Trigonal FeAl2F9 from first principles

The starting structure is that of AlF3 (P321), with the Al on one of its sites replaced by Fe.

Method
VASP relaxed the atoms and the lattice in PBE+U, with PBE PAW potentials (F, Al, Fe_pv), a 520 eV cutoff, Gaussian smearing of 0.05 eV, U = 5.3 eV on Fe d and 5×5×5 k-points along the computed cell's own vectors. r2SCAN was run once at that geometry, with no U, from the same starting spins. The spins are collinear and spin–orbit coupling is left out, so no moment has an orbital part. An atom's moment is the part within a sphere round it, so the atoms' moments needn't add up to the cell's. In a test, such moments on V to Ni lay typically 0.2 to 0.4 μB from measured ordered moments. In a test, a search of spin orders like the one below ended with antiparallel spins for three in four known antiferromagnets, and with parallel ones for seven in eight ferromagnets.

Computing times, on virtual CPUs of a shared Intel Xeon server
Method | k-points | Work | Runs | Total CPU time
PBE+U (VASP) | 5×5×5 | 1 cell of 24 atoms, relaxed | 7 | 4.1 h
r2SCAN (VASP) | 5×5×5 | 1 cell of 24 atoms, fixed geometry | 1 | 3.2 h
A total includes any relaxation, mostly from another method's geometry, and further runs for band edges, spin states, other properties or references, whose cells and meshes can differ.

The PBE+U formation energy is against the pure elements, each relaxed by the same method but with no U on Fe. It includes the fitted corrections of Wang et al. (2021) that the Materials Project uses: −0.462 eV for each F and −2.256 eV for each Fe. In a test on known compounds, such values lay typically 0.05 eV per atom from measured enthalpies, and over 0.18 in one case of ten. It doesn't show whether the crystal is stable against other compounds.

Results
Net spin moment of the 24-atom cell: PBE+U gives 0.00 μB, r2SCAN gives 0.00 μB
Formation energy: PBE+U gives −3.471 eV/atom
Volume: PBE+U gives 12.94 Å³ per atom

In PBE+U the state given has antiparallel spins that cancel, and a gap at the computed k-points. Its spins started with sizes of 5 μB on Fe. The cell was doubled to hold this order. The crystal was first relaxed from a start with parallel spins, and two other patterns of signs were then tried at that geometry. The lower lay 2 meV per atom of Fe below the first state, so it was relaxed in its turn and is the one given. The first had parallel spins, with a net moment of 10.00 μB for this cell. So small a difference leaves the true order open. The relaxation kept the symmetry of the atoms and their starting spins. Any distortions of under 0.02 Å were then averaged out. The crystal started in the space group P321 and ended in P-3m1. That change may belong to this one state at 0 K, and need not be seen in a sample.

Structure
The crystal is trigonal (P-3m1). Its 24-atom cell in extended XYZ format, in Å:
24
Lattice="-5.2638 0 0 2.6319 -4.5586 -6.4732 2.6319 -4.5586 6.4732" pbc="T T T"
F 1.316 -2.279 -3.237
F 0 -4.559 -3.237
F -1.316 -2.279 -3.237
F -2.632 -2.991 -1.144
F -1.274 -5.342 5.329
F 1.274 -5.342 5.329
F 1.274 -3.775 -5.329
F -1.274 -3.775 -5.329
F 2.632 -6.126 1.144
F 1.316 -2.279 3.237
F 0 -4.559 3.237
F -1.316 -2.279 3.237
F 0 -7.55 -1.144
F -1.274 -5.342 -1.144
F 1.274 -5.342 -1.144
F 1.274 -3.775 1.144
F -1.274 -3.775 1.144
F 0 -1.567 1.144
Al 0 -3.039 -4.26
Al 0 -6.078 4.26
Al 0 -3.039 2.213
Al 0 -6.078 -2.213
Fe 0 0 0
Fe 2.632 -4.559 0

Spin moments in μB, in the same order of atoms:
PBE+U: 0.00 0.00 0.00 −0.07 0.07 0.07 0.07 0.07 −0.07 0.00 0.00 0.00 0.07 −0.07 −0.07 −0.07 −0.07 0.07 0.00 0.00 0.00 0.00 4.47 −4.47
r2SCAN: 0.00 0.00 0.00 −0.08 0.09 0.09 0.09 0.09 −0.08 0.00 0.00 0.00 0.08 −0.09 −0.09 −0.09 −0.09 0.08 0.00 0.00 0.00 0.00 4.34 −4.34